Relaxed structures: Mg2PN3

Biaxial strain was applied to Mg2PN3 in the (100) plane. Positive strain is tensile. The atoms and the rest of the lattice relaxed, so that the only stress is the imposed one.

Mg2PN3 (Cmc21), -2.4% biaxial strain in the (100) plane, relaxed in HSE06 (VASP):
{"group": "Cmc2_1", "cell": {"a": 9.874, "b": 5.506, "c": 4.58}, "sites": [["Mg", "8b", 0.1643, 0.1696, 0.5082], ["N", "4a", 0, 0.3863, 0.6178], ["N", "8b", 0.1398, 0.1991, 0.0478], ["P", "4a", 0, 0.3372, 0.9766]]}

Mg2PN3 (Cmc21), -2.4% biaxial strain in the (100) plane, relaxed in PBEsol (VASP):
{"group": "Cmc2_1", "cell": {"a": 9.914, "b": 5.528, "c": 4.592}, "sites": [["Mg", "8b", 0.1643, 0.1698, 0.5085], ["N", "4a", 0, 0.3852, 0.6162], ["N", "8b", 0.1404, 0.1983, 0.0481], ["P", "4a", 0, 0.3366, 0.9769]]}

Mg2PN3 (Cmc21), -2.4% biaxial strain in the (100) plane, relaxed in r2SCAN (VASP):
{"group": "Cmc2_1", "cell": {"a": 9.886, "b": 5.51, "c": 4.579}, "sites": [["Mg", "8b", 0.1643, 0.1697, 0.509], ["N", "4a", 0, 0.3857, 0.6166], ["N", "8b", 0.14, 0.1988, 0.0478], ["P", "4a", 0, 0.3369, 0.9762]]}

Mg2PN3 (Cmc21), -1.2% biaxial strain in the (100) plane, relaxed in HSE06 (VASP):
{"group": "Cmc2_1", "cell": {"a": 9.784, "b": 5.573, "c": 4.636}, "sites": [["Mg", "8b", 0.1637, 0.1677, 0.5045], ["N", "4a", 0, 0.3889, 0.6217], ["N", "8b", 0.1399, 0.1981, 0.049], ["P", "4a", 0, 0.3379, 0.9776]]}

Mg2PN3 (Cmc21), -1.2% biaxial strain in the (100) plane, relaxed in PBEsol (VASP):
{"group": "Cmc2_1", "cell": {"a": 9.82, "b": 5.596, "c": 4.648}, "sites": [["Mg", "8b", 0.1638, 0.1679, 0.5048], ["N", "4a", 0, 0.3878, 0.6202], ["N", "8b", 0.1406, 0.1973, 0.0493], ["P", "4a", 0, 0.3373, 0.9779]]}

Mg2PN3 (Cmc21), -1.2% biaxial strain in the (100) plane, relaxed in r2SCAN (VASP):
{"group": "Cmc2_1", "cell": {"a": 9.795, "b": 5.578, "c": 4.635}, "sites": [["Mg", "8b", 0.1638, 0.1678, 0.5053], ["N", "4a", 0, 0.3882, 0.6205], ["N", "8b", 0.1402, 0.1978, 0.049], ["P", "4a", 0, 0.3375, 0.9773]]}

Mg2PN3 (Cmc21), +1.2% biaxial strain in the (100) plane, relaxed in HSE06 (VASP):
{"group": "Cmc2_1", "cell": {"a": 9.627, "b": 5.709, "c": 4.749}, "sites": [["Mg", "8b", 0.163, 0.1644, 0.5024], ["N", "4a", 0, 0.3931, 0.3711], ["N", "8b", 0.1404, 0.197, 0.9488], ["P", "4a", 0, 0.3393, 0.0202]]}

Mg2PN3 (Cmc21), +1.2% biaxial strain in the (100) plane, relaxed in PBEsol (VASP):
{"group": "Cmc2_1", "cell": {"a": 9.656, "b": 5.732, "c": 4.761}, "sites": [["Mg", "8b", 0.1629, 0.1645, 0.5021], ["N", "4a", 0, 0.3921, 0.3726], ["N", "8b", 0.141, 0.196, 0.9484], ["P", "4a", 0, 0.3387, 0.02]]}

Mg2PN3 (Cmc21), +1.2% biaxial strain in the (100) plane, relaxed in r2SCAN (VASP):
{"group": "Cmc2_1", "cell": {"a": 9.637, "b": 5.713, "c": 4.748}, "sites": [["Mg", "8b", 0.163, 0.1645, 0.5017], ["N", "4a", 0, 0.3923, 0.3725], ["N", "8b", 0.1406, 0.1965, 0.9487], ["P", "4a", 0, 0.3388, 0.0204]]}

Mg2PN3 (Cmc21), +2.4% biaxial strain in the (100) plane, relaxed in HSE06 (VASP):
{"group": "Cmc2_1", "cell": {"a": 9.56, "b": 5.777, "c": 4.805}, "sites": [["Mg", "8b", 0.1627, 0.163, 0.5057], ["N", "4a", 0, 0.395, 0.3679], ["N", "8b", 0.1406, 0.1968, 0.9477], ["P", "4a", 0, 0.34, 0.019]]}

Mg2PN3 (Cmc21), +2.4% biaxial strain in the (100) plane, relaxed in PBEsol (VASP):
{"group": "Cmc2_1", "cell": {"a": 9.587, "b": 5.8, "c": 4.817}, "sites": [["Mg", "8b", 0.1626, 0.163, 0.5054], ["N", "4a", 0, 0.394, 0.3693], ["N", "8b", 0.1413, 0.1957, 0.9473], ["P", "4a", 0, 0.3394, 0.0189]]}

Mg2PN3 (Cmc21), +2.4% biaxial strain in the (100) plane, relaxed in r2SCAN (VASP):
{"group": "Cmc2_1", "cell": {"a": 9.571, "b": 5.781, "c": 4.804}, "sites": [["Mg", "8b", 0.1628, 0.1631, 0.505], ["N", "4a", 0, 0.394, 0.3693], ["N", "8b", 0.1408, 0.1963, 0.9476], ["P", "4a", 0, 0.3394, 0.0192]]}

Mg2PN3 (Cmc21), +2.4% biaxial strain in the (100) plane, other dimensions held, relaxed in HSE06 (VASP):
{"group": "Cmc2_1", "cell": {"a": 9.701, "b": 5.777, "c": 4.805}, "sites": [["Mg", "8b", 0.1629, 0.1641, 0.5044], ["N", "4a", 0, 0.3944, 0.3685], ["N", "8b", 0.1398, 0.1981, 0.9486], ["P", "4a", 0, 0.3401, 0.0193]]}

Mg2PN3 (Cmc21), +2.4% biaxial strain in the (100) plane, other dimensions held, relaxed in PBEsol (VASP):
{"group": "Cmc2_1", "cell": {"a": 9.733, "b": 5.8, "c": 4.817}, "sites": [["Mg", "8b", 0.1628, 0.1642, 0.504], ["N", "4a", 0, 0.3934, 0.3701], ["N", "8b", 0.1404, 0.1971, 0.9482], ["P", "4a", 0, 0.3395, 0.0192]]}

Mg2PN3 (Cmc21), +2.4% biaxial strain in the (100) plane, other dimensions held, relaxed in r2SCAN (VASP):
{"group": "Cmc2_1", "cell": {"a": 9.712, "b": 5.781, "c": 4.804}, "sites": [["Mg", "8b", 0.1629, 0.1643, 0.5036], ["N", "4a", 0, 0.3935, 0.37], ["N", "8b", 0.14, 0.1976, 0.9484], ["P", "4a", 0, 0.3396, 0.0196]]}
